Relaxed structures: MoPt3

In MoPt3, every Mo atom was replaced by Fe or W. Each began in the structure of MoPt3, and the atoms and the lattice relaxed within its symmetry.

MoPt3 (R-3m), relaxed in HISS:
{"group": "R-3m", "cell": {"a": 2.747, "c": 27.474}, "sites": [["Mo", "3a", 0, 0, 0], ["Pt", "3b", 0, 0, 0.5], ["Pt", "6c", 0, 0, 0.2532]]}

FePt3 (R-3m), spin-polarized, relaxed in r2SCAN:
{"group": "R-3m", "cell": {"a": 2.751, "c": 26.877}, "sites": [["Fe", "3a", 0, 0, 0], ["Pt", "3b", 0, 0, 0.5], ["Pt", "6c", 0, 0, 0.2559]]}

FePt3 (R-3m), spin-polarized, relaxed in r2SCAN+rVV10:
{"group": "R-3m", "cell": {"a": 2.74, "c": 26.769}, "sites": [["Fe", "3a", 0, 0, 0], ["Pt", "3b", 0, 0, 0.5], ["Pt", "6c", 0, 0, 0.2557]]}

WPt3 (R-3m), relaxed in r2SCAN:
{"group": "R-3m", "cell": {"a": 2.785, "c": 27.451}, "sites": [["Pt", "3b", 0, 0, 0.5], ["Pt", "6c", 0, 0, 0.2531], ["W", "3a", 0, 0, 0]]}

WPt3 (R-3m), relaxed in PBEsol:
{"group": "R-3m", "cell": {"a": 2.773, "c": 27.254}, "sites": [["Pt", "3b", 0, 0, 0.5], ["Pt", "6c", 0, 0, 0.2528], ["W", "3a", 0, 0, 0]]}

WPt3 (R-3m), relaxed in r2SCAN+rVV10:
{"group": "R-3m", "cell": {"a": 2.776, "c": 27.345}, "sites": [["Pt", "3b", 0, 0, 0.5], ["Pt", "6c", 0, 0, 0.2529], ["W", "3a", 0, 0, 0]]}

WPt3 (R-3m), relaxed in HSE06:
{"group": "R-3m", "cell": {"a": 2.773, "c": 27.422}, "sites": [["Pt", "3b", 0, 0, 0.5], ["Pt", "6c", 0, 0, 0.2529], ["W", "3a", 0, 0, 0]]}

WPt3 (R-3m), relaxed in HISS:
{"group": "R-3m", "cell": {"a": 2.762, "c": 27.38}, "sites": [["Pt", "3b", 0, 0, 0.5], ["Pt", "6c", 0, 0, 0.2529], ["W", "3a", 0, 0, 0]]}

FePt3 (R-3m), held on the lattice of MoPt3, spin-polarized, relaxed in r2SCAN:
{"group": "R-3m", "cell": {"a": 2.775, "c": 27.506}, "sites": [["Fe", "3a", 0, 0, 0], ["Pt", "3b", 0, 0, 0.5], ["Pt", "6c", 0, 0, 0.2563]]}

FePt3 (R-3m), held on the lattice of MoPt3, spin-polarized, relaxed in PBEsol:
{"group": "R-3m", "cell": {"a": 2.761, "c": 27.286}, "sites": [["Fe", "3a", 0, 0, 0], ["Pt", "3b", 0, 0, 0.5], ["Pt", "6c", 0, 0, 0.2559]]}

FePt3 (R-3m), held on the lattice of MoPt3, spin-polarized, relaxed in r2SCAN+rVV10:
{"group": "R-3m", "cell": {"a": 2.765, "c": 27.401}, "sites": [["Fe", "3a", 0, 0, 0], ["Pt", "3b", 0, 0, 0.5], ["Pt", "6c", 0, 0, 0.2561]]}
